Relaxed structures: ScCuPb

Biaxial strain was applied to ScCuPb in the (10-10) plane. Positive strain is tensile. The atoms and the rest of the lattice relaxed, so that the only stress is the imposed one.

ScCuPb (P-62m), relaxed in r2SCAN (VASP):
{"group": "P-62m", "cell": {"a": 6.881, "c": 4.378}, "sites": [["Cu", "3g", 0, 0.7659, 0.5], ["Pb", "1a", 0, 0, 0], ["Pb", "2d", "1/3", "2/3", 0.5], ["Sc", "3f", 0, 0.45, 0]]}

ScCuPb (P-62m), -1.6% biaxial strain in the (10-10) plane, relaxed in r2SCAN (VASP):
{"group": "Amm2", "cell": {"a": 4.308, "b": 12.104, "c": 6.771}, "sites": [["Cu", "2b", 0.5, 0, 0.2352], ["Cu", "4e", 0.5, 0.1206, 0.8882], ["Pb", "2a", 0, 0, 0.9993], ["Pb", "4e", 0.5, 0.1652, 0.5], ["Sc", "2a", 0, 0, 0.5502], ["Sc", "4d", 0, 0.2223, 0.2194]]}

ScCuPb (P-62m), -1.6% biaxial strain in the (10-10) plane, relaxed in PBEsol (VASP):
{"group": "Amm2", "cell": {"a": 4.294, "b": 11.963, "c": 6.692}, "sites": [["Cu", "2b", 0.5, 0, 0.2343], ["Cu", "4e", 0.5, 0.1197, 0.8885], ["Pb", "2a", 0, 0, 0.9996], ["Pb", "4e", 0.5, 0.1653, 0.4997], ["Sc", "2a", 0, 0, 0.5486], ["Sc", "4d", 0, 0.2236, 0.2206]]}

ScCuPb (P-62m), -0.8% biaxial strain in the (10-10) plane, relaxed in r2SCAN (VASP):
{"group": "Amm2", "cell": {"a": 4.343, "b": 12.006, "c": 6.826}, "sites": [["Cu", "2b", 0.5, 0, 0.2348], ["Cu", "4e", 0.5, 0.1185, 0.8853], ["Pb", "2a", 0, 0, 0.9999], ["Pb", "4e", 0.5, 0.166, 0.4999], ["Sc", "2a", 0, 0, 0.5502], ["Sc", "4d", 0, 0.2237, 0.2223]]}

ScCuPb (P-62m), -0.8% biaxial strain in the (10-10) plane, relaxed in PBEsol (VASP):
{"group": "Amm2", "cell": {"a": 4.329, "b": 11.868, "c": 6.746}, "sites": [["Cu", "2b", 0.5, 0, 0.2335], ["Cu", "4e", 0.5, 0.118, 0.8861], ["Pb", "2a", 0, 0, 0.9998], ["Pb", "4e", 0.5, 0.166, 0.4998], ["Sc", "2a", 0, 0, 0.5483], ["Sc", "4d", 0, 0.2248, 0.2233]]}

ScCuPb (P-62m), +0.8% biaxial strain in the (10-10) plane, relaxed in r2SCAN (VASP):
{"group": "Amm2", "cell": {"a": 4.413, "b": 11.834, "c": 6.936}, "sites": [["Cu", "2b", 0.5, 0, 0.2335], ["Cu", "4e", 0.5, 0.1154, 0.8805], ["Pb", "2a", 0, 0, 0.0001], ["Pb", "4e", 0.5, 0.1674, 0.5001], ["Sc", "2a", 0, 0, 0.5498], ["Sc", "4d", 0, 0.2262, 0.2276]]}

ScCuPb (P-62m), +0.8% biaxial strain in the (10-10) plane, relaxed in PBEsol (VASP):
{"group": "Amm2", "cell": {"a": 4.399, "b": 11.697, "c": 6.855}, "sites": [["Cu", "2b", 0.5, 0, 0.2318], ["Cu", "4e", 0.5, 0.1151, 0.8815], ["Pb", "2a", 0, 0, 0.9999], ["Pb", "4e", 0.5, 0.1672, 0.5003], ["Sc", "2a", 0, 0, 0.5479], ["Sc", "4d", 0, 0.227, 0.2284]]}

ScCuPb (P-62m), +1.6% biaxial strain in the (10-10) plane, relaxed in r2SCAN (VASP):
{"group": "Amm2", "cell": {"a": 4.448, "b": 11.759, "c": 6.991}, "sites": [["Cu", "2b", 0.5, 0, 0.232], ["Cu", "4e", 0.5, 0.1146, 0.8792], ["Pb", "2a", 0, 0, 0.9995], ["Pb", "4e", 0.5, 0.1677, 0.5004], ["Sc", "2a", 0, 0, 0.5492], ["Sc", "4d", 0, 0.2273, 0.23]]}

ScCuPb (P-62m), +1.6% biaxial strain in the (10-10) plane, relaxed in PBEsol (VASP):
{"group": "Amm2", "cell": {"a": 4.434, "b": 11.621, "c": 6.909}, "sites": [["Cu", "2b", 0.5, 0, 0.2308], ["Cu", "4e", 0.5, 0.1141, 0.8797], ["Pb", "2a", 0, 0, 0.9994], ["Pb", "4e", 0.5, 0.1677, 0.5006], ["Sc", "2a", 0, 0, 0.5476], ["Sc", "4d", 0, 0.2279, 0.2308]]}

ScCuPb (P-62m), +1.6% biaxial strain in the (10-10) plane, other dimensions held, relaxed in r2SCAN (VASP):
{"group": "Amm2", "cell": {"a": 4.448, "b": 11.918, "c": 6.991}, "sites": [["Cu", "2b", 0.5, 0, 0.2337], ["Cu", "4e", 0.5, 0.1153, 0.8804], ["Pb", "2a", 0, 0, 0.0001], ["Pb", "4e", 0.5, 0.1674, 0.5001], ["Sc", "2a", 0, 0, 0.549], ["Sc", "4d", 0, 0.2267, 0.2282]]}

ScCuPb (P-62m), +1.6% biaxial strain in the (10-10) plane, other dimensions held, relaxed in PBEsol (VASP):
{"group": "Amm2", "cell": {"a": 4.434, "b": 11.779, "c": 6.909}, "sites": [["Cu", "2b", 0.5, 0, 0.2318], ["Cu", "4e", 0.5, 0.115, 0.8814], ["Pb", "2a", 0, 0, 0.9999], ["Pb", "4e", 0.5, 0.1673, 0.5003], ["Sc", "2a", 0, 0, 0.5471], ["Sc", "4d", 0, 0.2274, 0.229]]}
